Relaxed structures: Al2PAs

In Al2PAs, every As atom was replaced by N or Sb. Each began in the structure of Al2PAs, and the atoms and the lattice relaxed within its symmetry.

Al2PSb (R3m), held on the lattice of Al2PAs, relaxed in PBE (VASP):
{"group": "R3m", "cell": {"a": 3.972, "c": 19.465}, "sites": [["Al", "3a", 0, 0, 0.0092], ["Al", "3a", 0, 0, 0.491], ["P", "3a", 0, 0, 0.1272], ["Sb", "3a", 0, 0, 0.6226]]}
